Relaxed structures: ZnAlGaSe4

In ZnAlGaSe4, one Ga atom in 5 was replaced by Ge, Cd or In. All runs used one cell of 35 atoms, in which the atoms and the lattice relaxed.

Ge substituting for Ga in ZnAlGaSe4 (I-4), 1 in 5, spin-polarized, relaxed in r2SCAN:
{"group": "I-4", "cell": {"a": 12.448, "c": 11.015}, "sites": [["Al", "2c", 0, 0.5, 0.25], ["Al", "8g", 0.1018, 0.2016, 0.7461], ["Ga", "8g", 0.1009, 0.6988, 0.5003], ["Ge", "2a", 0, 0, 0], ["Se", "8g", 0.0452, 0.8534, 0.6182], ["Se", "8g", 0.0457, 0.3445, 0.8789], ["Se", "8g", 0.0542, 0.3561, 0.3825], ["Se", "8g", 0.0574, 0.8389, 0.1261], ["Se", "8g", 0.2435, 0.7477, 0.8829], ["Zn", "2d", 0, 0.5, 0.75], ["Zn", "8g", 0.1003, 0.2009, 0.2531]]}

Ge substituting for Ga in ZnAlGaSe4 (I-4), 1 in 5, spin-polarized, relaxed in PBEsol:
{"group": "I-4", "cell": {"a": 12.301, "c": 10.953}, "sites": [["Al", "2c", 0, 0.5, 0.25], ["Al", "8g", 0.1019, 0.2015, 0.7465], ["Ga", "8g", 0.1005, 0.6989, 0.5002], ["Ge", "2a", 0, 0, 0], ["Se", "8g", 0.0419, 0.3441, 0.8812], ["Se", "8g", 0.0448, 0.8574, 0.6164], ["Se", "8g", 0.0578, 0.8348, 0.123], ["Se", "8g", 0.0585, 0.3566, 0.3847], ["Se", "8g", 0.2399, 0.7471, 0.8851], ["Zn", "2d", 0, 0.5, 0.75], ["Zn", "8g", 0.1003, 0.201, 0.2526]]}

Cd substituting for Ga in ZnAlGaSe4 (I-4), 1 in 5, relaxed in r2SCAN:
{"group": "I-4", "cell": {"a": 12.41, "c": 11.077}, "sites": [["Al", "2c", 0, 0.5, 0.25], ["Al", "8g", 0.1035, 0.201, 0.7438], ["Cd", "2a", 0, 0, 0], ["Ga", "8g", 0.1023, 0.6973, 0.5006], ["Se", "8g", 0.0447, 0.3435, 0.8773], ["Se", "8g", 0.0455, 0.8526, 0.6167], ["Se", "8g", 0.0547, 0.3574, 0.3844], ["Se", "8g", 0.0588, 0.8351, 0.132], ["Se", "8g", 0.2408, 0.7499, 0.8843], ["Zn", "2d", 0, 0.5, 0.75], ["Zn", "8g", 0.0988, 0.2012, 0.2547]]}

Cd substituting for Ga in ZnAlGaSe4 (I-4), 1 in 5, relaxed in PBEsol:
{"group": "I-4", "cell": {"a": 12.267, "c": 10.99}, "sites": [["Al", "2c", 0, 0.5, 0.25], ["Al", "8g", 0.1035, 0.2005, 0.7447], ["Cd", "2a", 0, 0, 0], ["Ga", "8g", 0.102, 0.6977, 0.5004], ["Se", "8g", 0.041, 0.3431, 0.8798], ["Se", "8g", 0.0451, 0.8568, 0.6151], ["Se", "8g", 0.059, 0.831, 0.128], ["Se", "8g", 0.059, 0.3577, 0.3867], ["Se", "8g", 0.2371, 0.7489, 0.8864], ["Zn", "2d", 0, 0.5, 0.75], ["Zn", "8g", 0.099, 0.2014, 0.2541]]}

In substituting for Ga in ZnAlGaSe4 (I-4), 1 in 5, relaxed in r2SCAN:
{"group": "I-4", "cell": {"a": 12.455, "c": 11.047}, "sites": [["Al", "2c", 0, 0.5, 0.25], ["Al", "8g", 0.102, 0.2021, 0.7445], ["Ga", "8g", 0.1016, 0.698, 0.5002], ["In", "2a", 0, 0, 0], ["Se", "8g", 0.0455, 0.8526, 0.6173], ["Se", "8g", 0.0455, 0.344, 0.8781], ["Se", "8g", 0.0536, 0.3569, 0.3834], ["Se", "8g", 0.0579, 0.837, 0.1298], ["Se", "8g", 0.2429, 0.7486, 0.8829], ["Zn", "2d", 0, 0.5, 0.75], ["Zn", "8g", 0.1005, 0.2016, 0.2552]]}

In substituting for Ga in ZnAlGaSe4 (I-4), 1 in 5, relaxed in PBEsol:
{"group": "I-4", "cell": {"a": 12.315, "c": 10.981}, "sites": [["Al", "2c", 0, 0.5, 0.25], ["Al", "8g", 0.1019, 0.202, 0.7448], ["Ga", "8g", 0.1016, 0.6981, 0.5001], ["In", "2a", 0, 0, 0], ["Se", "8g", 0.0417, 0.3436, 0.8804], ["Se", "8g", 0.0451, 0.8565, 0.6152], ["Se", "8g", 0.0575, 0.3573, 0.3856], ["Se", "8g", 0.0584, 0.833, 0.1272], ["Se", "8g", 0.2391, 0.7481, 0.885], ["Zn", "2d", 0, 0.5, 0.75], ["Zn", "8g", 0.1006, 0.2016, 0.2549]]}
